Relaxed structures: In4AlP5

Films of In4AlP5 with (100) faces were cut to different thicknesses. Each has the bulk's composition, and bare surfaces. Indices refer to the conventional cell of the ordered crystal (I-4m2). On the cubic axes of the simpler crystal in which Al and In aren't told apart, (100) is of the type {110}. The in-plane lattice was held at the bulk's, and all atoms relaxed.

In4AlP5 (I-4m2), relaxed in HSE06 (VASP):
{"group": "I-4m2", "cell": {"a": 4.106, "c": 29.072}, "sites": [["Al", "2a", 0, 0, 0], ["In", "4e", 0, 0, 0.1984], ["In", "4e", 0, 0, 0.4046], ["P", "2d", 0, 0.5, 0.75], ["P", "4f", 0, 0.5, 0.1469], ["P", "4f", 0, 0.5, 0.5434]]}

In4AlP5 (I-4m2), relaxed in LDA (SIESTA):
{"group": "I-4m2", "cell": {"a": 4.084, "c": 28.824}, "sites": [["Al", "2a", 0, 0, 0], ["In", "4e", 0, 0, 0.1985], ["In", "4e", 0, 0, 0.4046], ["P", "2d", 0, 0.5, 0.75], ["P", "4f", 0, 0.5, 0.1469], ["P", "4f", 0, 0.5, 0.5434]]}

The (100) surface of In4AlP5 (I-4m2), 4.1 Å film, relaxed in HSE06 (VASP):
20
Lattice="4.1067 0 0 0 29.074 0 0 0 15.0495" pbc="T T F"
P 0 21.594 6.197
P 0 27.589 6.248
P 0 4.099 6.294
P 0 10.04 6.326
P 0 15.553 6.372
In 2.053 3.01 7.213
Al 2.053 14.718 7.242
In 2.053 20.531 7.153
In 2.053 26.523 7.19
In 2.053 8.98 7.286
Al 0 0.181 7.808
In 0 17.547 7.837
In 0 23.517 7.764
In 0 5.994 7.896
In 0 11.986 7.86
P 2.053 1.016 8.677
P 2.053 24.577 8.724
P 2.053 13.052 8.802
P 2.053 18.636 8.756
P 2.053 7.057 8.852

The (100) surface of In4AlP5 (I-4m2), 4.1 Å film, relaxed in PBEsol (VASP):
20
Lattice="4.0989 0 0 0 28.9341 0 0 0 15.0495" pbc="T T F"
P 0 27.513 6.178
P 0 3.977 6.314
P 0 10.073 6.323
P 0 15.413 6.27
P 0 21.489 6.274
Al 2.049 14.635 7.218
In 2.049 20.421 7.232
In 2.049 26.459 7.155
In 2.049 2.93 7.297
In 2.049 8.994 7.271
Al 0 0.168 7.832
In 0 5.954 7.818
In 0 17.397 7.752
In 0 23.461 7.778
In 0 11.992 7.894
P 2.049 18.444 8.735
P 2.049 24.54 8.727
P 2.049 0.946 8.78
P 2.049 7.022 8.776
P 2.049 13.046 8.872

The (100) surface of In4AlP5 (I-4m2), 4.1 Å film, relaxed in r2SCAN (VASP):
20
Lattice="4.1104 0 0 0 29.0835 0 0 0 15.0495" pbc="T T F"
P 0 21.604 6.189
P 0 4.107 6.291
P 0 10.038 6.317
P 0 27.595 6.254
P 0 15.555 6.383
In 2.055 20.541 7.15
In 2.055 3.017 7.214
Al 2.055 14.723 7.241
In 2.055 26.528 7.197
In 2.055 8.982 7.286
Al 0 0.181 7.809
In 0 17.559 7.836
In 0 23.524 7.764
In 0 5.999 7.9
In 0 11.986 7.853
P 2.055 1.013 8.666
P 2.055 24.58 8.732
P 2.055 13.053 8.795
P 2.055 18.648 8.758
P 2.055 7.062 8.86

The (100) surface of In4AlP5 (I-4m2), 4.1 Å film, relaxed in LDA (SIESTA):
20
Lattice="4.0838 0 0 0 28.8245 0 0 0 15.0495" pbc="T T F"
P 0 21.405 6.205
P 0 27.361 6.184
P 0 4.027 6.275
P 0 9.984 6.306
P 0 15.39 6.329
In 2.042 20.359 7.203
In 2.042 26.314 7.173
In 2.042 2.97 7.26
In 2.042 8.931 7.298
Al 2.042 14.587 7.258
Al 0 0.175 7.792
In 0 5.947 7.847
In 0 17.382 7.79
In 0 23.343 7.751
In 0 11.902 7.876
P 2.042 0.978 8.721
P 2.042 24.396 8.743
P 2.042 6.993 8.845
P 2.042 18.439 8.775
P 2.042 12.949 8.865

The (100) surface of In4AlP5 (I-4m2), 6.1 Å film, relaxed in HSE06 (VASP):
30
Lattice="4.1067 0 0 0 29.074 0 0 0 17.099" pbc="T T F"
P 0 4.323 6.252
P 0 10.277 6.252
P 0 15.762 6.311
P 0 21.801 6.252
P 0 27.826 6.397
In 2.053 3.017 6.817
In 2.053 8.969 6.816
In 2.053 20.493 6.813
Al 2.053 14.724 6.896
In 2.053 26.494 6.866
P 2.053 1.135 8.55
In 0 5.554 8.55
P 2.053 7.097 8.55
In 0 11.502 8.55
P 2.053 13.046 8.55
In 0 17.085 8.55
P 2.053 18.623 8.55
In 0 23.031 8.55
P 2.053 24.572 8.55
Al 0 28.898 8.55
Al 2.053 14.724 10.203
In 2.053 26.494 10.233
In 2.053 3.017 10.282
In 2.053 8.969 10.283
In 2.053 20.493 10.287
P 0 27.826 10.703
P 0 4.323 10.847
P 0 10.277 10.847
P 0 15.762 10.788
P 0 21.801 10.847

The (100) surface of In4AlP5 (I-4m2), 6.1 Å film, relaxed in PBEsol (VASP):
30
Lattice="4.0989 0 0 0 28.9341 0 0 0 17.099" pbc="T T F"
P 0 4.321 6.241
P 0 10.243 6.24
P 0 21.703 6.241
P 0 15.699 6.295
P 0 27.703 6.383
In 2.049 3.013 6.833
In 2.049 8.935 6.832
In 2.049 20.394 6.829
Al 2.049 14.657 6.904
In 2.049 26.371 6.886
P 2.049 1.121 8.55
In 0 5.509 8.55
P 2.049 7.053 8.55
In 0 11.424 8.55
P 2.049 12.967 8.55
In 0 16.976 8.55
P 2.049 18.514 8.55
In 0 22.893 8.55
P 2.049 24.435 8.55
Al 0 28.743 8.55
Al 2.049 14.657 10.195
In 2.049 26.371 10.213
In 2.049 3.013 10.266
In 2.049 8.935 10.267
In 2.049 20.394 10.27
P 0 27.703 10.716
P 0 15.699 10.804
P 0 4.321 10.858
P 0 10.243 10.859
P 0 21.703 10.858

The (100) surface of In4AlP5 (I-4m2), 6.1 Å film, relaxed in r2SCAN (VASP):
30
Lattice="4.1104 0 0 0 29.0835 0 0 0 17.099" pbc="T T F"
P 0 4.332 6.245
P 0 10.288 6.246
P 0 21.806 6.245
P 0 15.756 6.308
P 0 27.841 6.398
In 2.055 3.022 6.811
In 2.055 8.976 6.811
In 2.055 20.495 6.807
Al 2.055 14.724 6.887
In 2.055 26.505 6.866
P 2.055 1.136 8.55
In 0 5.555 8.55
P 2.055 7.1 8.55
In 0 11.506 8.55
P 2.055 13.056 8.55
In 0 17.081 8.55
P 2.055 18.621 8.55
In 0 23.03 8.55
P 2.055 24.574 8.55
Al 0 28.914 8.55
Al 2.055 14.724 10.212
In 2.055 26.505 10.233
In 2.055 3.022 10.288
In 2.055 8.976 10.288
In 2.055 20.495 10.292
P 0 27.841 10.701
P 0 15.756 10.791
P 0 4.332 10.854
P 0 10.288 10.853
P 0 21.806 10.854

The (100) surface of In4AlP5 (I-4m2), 6.1 Å film, relaxed in LDA (SIESTA):
30
Lattice="4.0838 0 0 0 28.8245 0 0 0 17.099" pbc="T T F"
P 0 4.317 6.241
P 0 10.216 6.241
P 0 21.628 6.241
P 0 15.65 6.294
P 0 27.605 6.385
In 2.042 3.002 6.84
In 2.042 8.9 6.838
In 2.042 20.311 6.835
Al 2.042 14.594 6.898
In 2.042 26.267 6.894
P 2.042 1.115 8.55
In 0 5.481 8.55
P 2.042 7.021 8.55
In 0 11.376 8.55
P 2.042 12.915 8.55
In 0 16.9 8.55
P 2.042 18.435 8.55
In 0 22.793 8.55
P 2.042 24.332 8.55
Al 0 28.633 8.55
Al 2.042 14.594 10.201
In 2.042 26.267 10.205
In 2.042 3.002 10.259
In 2.042 8.9 10.261
In 2.042 20.311 10.264
P 0 27.605 10.714
P 0 15.65 10.805
P 0 4.317 10.858
P 0 10.216 10.858
P 0 21.628 10.858

The (100) surface of In4AlP5 (I-4m2), 8.2 Å film, relaxed in HSE06 (VASP):
40
Lattice="4.1067 0 0 0 29.074 0 0 0 19.1486" pbc="T T F"
P 0 4.334 6.229
P 0 21.775 6.156
P 0 10.286 6.296
P 0 15.701 6.334
P 0 27.865 6.347
In 2.053 3.078 6.916
In 2.053 20.542 6.877
In 2.053 9.036 6.998
Al 2.053 14.738 7.046
In 2.053 26.589 6.954
In 0 23.137 8.317
In 0 5.647 8.418
In 0 17.188 8.414
Al 0 28.988 8.417
In 0 11.601 8.483
P 2.053 24.636 8.525
P 2.053 1.188 8.572
P 2.053 18.691 8.576
P 2.053 7.148 8.655
P 2.053 13.109 8.719
P 0 27.646 10.43
P 0 21.685 10.493
P 0 4.154 10.573
P 0 10.099 10.624
P 0 15.725 10.577
In 2.053 2.651 10.735
Al 2.053 14.451 10.731
In 2.053 20.184 10.73
In 2.053 26.138 10.665
In 2.053 8.6 10.832
Al 0 0.201 12.103
In 0 12.052 12.194
In 0 17.615 12.232
In 0 23.573 12.15
In 0 6.005 12.271
P 2.053 1.164 12.815
P 2.053 13.328 12.802
P 2.053 18.871 12.919
P 2.053 24.823 12.852
P 2.053 7.238 12.993

The (100) surface of In4AlP5 (I-4m2), 8.2 Å film, relaxed in PBEsol (VASP):
40
Lattice="4.0989 0 0 0 28.9341 0 0 0 19.1486" pbc="T T F"
P 0 21.69 6.15
P 0 4.316 6.228
P 0 10.238 6.282
P 0 15.643 6.307
P 0 27.739 6.343
In 2.049 20.46 6.899
In 2.049 3.069 6.952
In 2.049 8.996 7.019
Al 2.049 14.682 7.048
In 2.049 26.471 6.99
In 0 23.017 8.326
In 0 5.604 8.426
In 0 17.096 8.404
Al 0 28.838 8.429
In 0 11.535 8.475
P 2.049 24.51 8.544
P 2.049 1.171 8.594
P 2.049 18.595 8.575
P 2.049 7.1 8.663
P 2.049 13.037 8.711
P 0 27.504 10.437
P 0 21.567 10.486
P 0 4.128 10.573
P 0 10.043 10.605
P 0 15.638 10.555
In 2.049 2.629 10.744
Al 2.049 14.371 10.72
In 2.049 20.072 10.723
In 2.049 26.002 10.674
In 2.049 8.55 10.822
Al 0 0.215 12.101
In 0 23.463 12.13
In 0 5.993 12.25
In 0 12.004 12.159
In 0 17.536 12.197
P 2.049 1.176 12.842
P 2.049 13.272 12.806
P 2.049 18.783 12.921
P 2.049 24.706 12.867
P 2.049 7.223 12.999

The (100) surface of In4AlP5 (I-4m2), 8.2 Å film, relaxed in r2SCAN (VASP):
40
Lattice="4.1104 0 0 0 29.0835 0 0 0 19.1486" pbc="T T F"
P 0 21.791 6.148
P 0 4.336 6.226
P 0 10.294 6.291
P 0 15.697 6.326
P 0 27.883 6.353
In 2.055 3.077 6.916
In 2.055 20.552 6.868
In 2.055 9.04 6.995
Al 2.055 14.738 7.028
In 2.055 26.601 6.951
In 0 23.142 8.319
In 0 5.642 8.421
In 0 17.189 8.406
Al 0 28.999 8.425
In 0 11.606 8.483
P 2.055 24.644 8.524
P 2.055 1.184 8.575
P 2.055 18.695 8.566
P 2.055 7.146 8.653
P 2.055 13.12 8.71
P 0 27.662 10.439
P 0 21.687 10.495
P 0 4.153 10.583
P 0 10.102 10.625
P 0 15.726 10.573
In 2.055 2.647 10.742
Al 2.055 14.458 10.723
In 2.055 20.184 10.727
In 2.055 26.148 10.665
In 2.055 8.601 10.83
Al 0 0.196 12.121
In 0 12.059 12.197
In 0 17.619 12.233
In 0 23.582 12.153
In 0 6.011 12.28
P 2.055 1.155 12.823
P 2.055 13.341 12.796
P 2.055 18.877 12.923
P 2.055 24.836 12.857
P 2.055 7.25 13

The (100) surface of In4AlP5 (I-4m2), 8.2 Å film, relaxed in LDA (SIESTA):
40
Lattice="4.0838 0 0 0 28.8245 0 0 0 19.1486" pbc="T T F"
P 0 21.606 6.146
P 0 4.318 6.221
P 0 10.225 6.295
P 0 15.59 6.32
P 0 27.639 6.33
In 2.042 3.063 6.95
In 2.042 20.373 6.905
In 2.042 8.974 7.031
In 2.042 26.363 6.978
Al 2.042 14.617 7.057
In 0 22.916 8.325
In 0 5.581 8.426
In 0 17.023 8.423
Al 0 28.726 8.417
In 0 11.489 8.5
P 2.042 24.408 8.535
P 2.042 1.165 8.583
P 2.042 18.519 8.59
P 2.042 7.074 8.667
P 2.042 12.987 8.732
P 0 27.399 10.416
P 0 21.486 10.482
P 0 4.107 10.559
P 0 9.995 10.613
P 0 15.577 10.565
In 2.042 25.902 10.649
In 2.042 2.611 10.726
Al 2.042 14.314 10.732
In 2.042 19.994 10.723
In 2.042 8.504 10.823
Al 0 0.205 12.091
In 0 23.386 12.117
In 0 5.96 12.244
In 0 11.951 12.171
In 0 17.476 12.199
P 2.042 1.178 12.828
P 2.042 13.227 12.818
P 2.042 18.73 12.927
P 2.042 24.637 12.853
P 2.042 7.194 13.002
